Crystal record: Cd3Zn2Se4Te (Cm)

The starting structure is that of CdSe (F-43m), with 1/5 of the Se replaced by Te and 2/5 of the Cd replaced by Zn in one ordered arrangement.

VASP relaxed the cell in PBE, with PBE PAW potentials (Zn, Se, Cd, Te), a 450 eV cutoff, Gaussian smearing of 0.02 eV. That geometry also served for the hybrid HSE06@PBE (GPAW). A copy was also relaxed with the machine-learned potential PET-MAD-S 1.6.

Computing times, on virtual CPUs of a shared server
Method | k-points | One run
PBE (VASP) | 6×6×6 | not given
SCAN (VASP) | 6×6×6 | not given
HSE06@PBE (GPAW) | 3×3×3 | 7.1 min on 4 CPUs
PET-MAD-S 1.6 | n/a | under 1 s on 1 CPU
One run is the wall time to compute the 10-atom cell from scratch, at fixed geometry with those k-points, plus any analysis of its bands, orbitals and charges, which differs between methods.

Spin-orbit coupling is left out of the properties listed below, though the crystal holds Te.

The crystal is monoclinic (Cm). Its primitive cell in POSCAR format:
Cd3Zn2Se4Te
1.0
0 -4.3116 0
-7.1109 2.1558 -0.0138
-1.9571 2.1558 -9.2534
Zn Se Cd Te
2 4 3 1
Direct
0.3882 0.1952 0.5813
0.6032 0.8014 0.4049
0.797 0.6424 0.9516
0.197 0.8633 0.5308
0.4133 0.4635 0.3632
0.6043 0.0381 0.1705
0.0022 0.991 0.0135
0.2024 0.6161 0.7887
0.8056 0.4011 0.2102
0.9867 0.238 0.7354

At 0 K, PBE finds no imaginary vibration at the zone centre.

Property | Method and value
Band gap (eV) | PBE gives 0.58, HSE06@PBE gives 1.37
Formation energy (eV/atom) | PBE gives −0.602, PET-MAD-S 1.6 gives −0.748
Volume per atom (Å³) | PBE gives 28.36, PET-MAD-S 1.6 gives 27.40
Bulk modulus (GPa) | PBE gives 47, PET-MAD-S 1.6 gives 49
Harmonic-mean electron mass (m_e) | PBE gives 0.062

In PBE the gap is direct; the valence edge is mainly Se p and Te p; the conduction edge is mainly Cd s, Se s and Zn s.